Hexagonal TaNiGe from first principles

TaNiGe was derived from ZrNiGe (P63mc) by replacing Zr by Ta.

Structure relaxed by r2SCAN in our DFT code. Relaxed separately: the hybrid HSE06 (our DFT code).

Computing times, on virtual CPUs of a shared AMD EPYC server
Method | k-points | One run
r2SCAN (our DFT code) | 11×11×6 | 37 s on 1 CPU
MS-B86bl (VASP) | 11×11×6 | not given
r2SCAN+rVV10 (our DFT code) | 11×11×6 | 31 s on 1 CPU
HSE06 (our DFT code) | 9×9×5 | 61 s on 4 CPUs
One run is the wall time to compute the 6-atom cell from scratch, at fixed geometry with those k-points, plus any analysis of its bands, orbitals and charges, which differs between methods.

The properties listed below are for a state with no moment on Ni. The plasma energy is the unscreened one, from the bands' slopes on the Fermi surface, which was sampled on a fine grid of its own, and not on the k-mesh. It is not the plasmon's energy, which is shifted by transitions between bands. Among metals that have been measured, Drude fits to optical data mostly come within 10% of such values for simple and noble metals. They are up to about 40% lower for transition metals and their compounds, and lower still for strongly correlated ones. The mean over directions is a root mean square, and can be far from the value in any one direction: here the values in the basal plane and along c differ by a factor of up to 3.2. Spin-orbit coupling can matter with Ta: in tests on metals with 5d elements, it lowered the plasma energy by 5% typically and 17% at most. The resistivity is only the part that phonons cause in a perfect, ordered crystal, by the Boltzmann equation with harmonic phonons and no thermal expansion. In tests, half of 74 compounds measured 1.1 to 2 times r2SCAN's value, or 1.2 to 2.1 times PBEsol's, in part from their defects. A quarter measured more, carbides often several times as much, and a few about a third less than was computed. Spin-orbit coupling is left out, and can matter with Ta: in tests with Ta, W, Re, Ir and Pt, leaving it out put the resistivity 4 to 36% low. The mean over directions is the inverse of the mean conductivity, and is near a polycrystal's value. HSE06 tends to make a metal's bands too wide and its moments too large, so a GGA is often nearer to measurement.

The crystal is hexagonal (P63mc). Its primitive cell in POSCAR format:
TaNiGe
1.0
4.0912 0 0
-2.0456 3.5431 0
0 0 5.9414
Ni Ge Ta
2 2 2
Direct
0.3333 0.6667 0.1719
0.6667 0.3333 0.6719
0.3333 0.6667 0.7607
0.6667 0.3333 0.2607
0 0 0.0051
0 0 0.5051

Formation energy (eV/atom): r2SCAN gives −0.353, HSE06 gives −0.438
Volume per atom (Å³): r2SCAN gives 14.35, HSE06 gives 14.29
Resistivity from phonons at 300 K (mean over directions), in μΩ cm: r2SCAN gives 35.6
Drude plasma energy (mean over directions), in eV: r2SCAN gives 2.93

It has no band gap in r2SCAN, and the states at the Fermi level are mainly Ta d and Ni d. It has none in HSE06 either.

At 0 K, r2SCAN finds no imaginary vibration in a supercell of 192 atoms.